Crystal record: Pb2Ca2SbBiSe (I4mm)

This crystal was modelled from Ba2Ca2SbBiSe (I4mm) by replacing Ba by Pb.

Method
We optimised the atoms and lattice with plane-wave HSE06 in VASP, keeping the symmetry. We then ran LAK (VASP) on the result. For comparison we relaxed it with r2SCAN (VASP) and the machine-learned potential PET-MAD-S 1.6.

Computing times, on virtual CPUs of a shared Intel Xeon server
Method | k-points | One run
HSE06 (VASP) | 3×3×3 | 6.3 min on 16 CPUs
r2SCAN (VASP) | 7×7×7 | 3.2 min on 4 CPUs
LAK (VASP) | 7×7×7 | 11 min on 1 CPU
MS1 (VASP) | 7×7×7 | 7.5 min on 2 CPUs
HSE12 (VASP) | 3×3×3 | 6.1 min on 16 CPUs
PET-MAD-S 1.6 | n/a | under 1 s on 1 CPU
One run is the wall time to compute the 7-atom cell from scratch, at fixed geometry with those k-points, plus any analysis of its bands, orbitals and charges, which differs between methods. Semilocal runs correct the energies, forces and stresses of HSE06 (VASP) and HSE12 (VASP) for a coarse k-mesh, and a single run's time leaves them out.

An atom moved by 0.9 Å as the cell relaxed, so its bonds may not be those that it was built with. A machine-learned potential finds that this structure, once disturbed, distorts and gains at least 67 meV per atom. Spin-orbit coupling is left out of the properties listed below, though the crystal holds Bi, Pb and Sb. The HSE06 k-mesh is coarse, which can put its gap about 0.05 eV off.

Structure
The crystal is tetragonal (I4mm). Its primitive cell in POSCAR format:
Pb2Ca2SbBiSe
1.0
0 -4.9642 0
-4.9642 0 0
2.4821 -2.4821 -9.6876
Ca Se Sb Pb Bi
2 1 1 2 1
Direct
0.6344 0.8656 0.7311
0.1344 0.3656 0.7311
0.2067 0.7933 0.5867
0.5358 0.4642 0.9284
0.0012 0.9988 0.9975
0.3673 0.6327 0.2654
0.8524 0.1476 0.2951

Properties
Property | Method and value
Band gap (eV) | HSE06 gives 0.79, r2SCAN gives 0.67, LAK gives 0.68
Formation energy (eV/atom) | HSE06 gives −0.648, r2SCAN gives −0.706, PET-MAD-S 1.6 gives −0.698
Volume per atom (Å³) | HSE06 gives 34.11, r2SCAN gives 34.20, PET-MAD-S 1.6 gives 33.94

In HSE06 the gap is indirect.

Stability
At 0 K, PET-MAD-S 1.6 finds it unstable, with imaginary vibration at the zone centre (down to 54i cm⁻¹).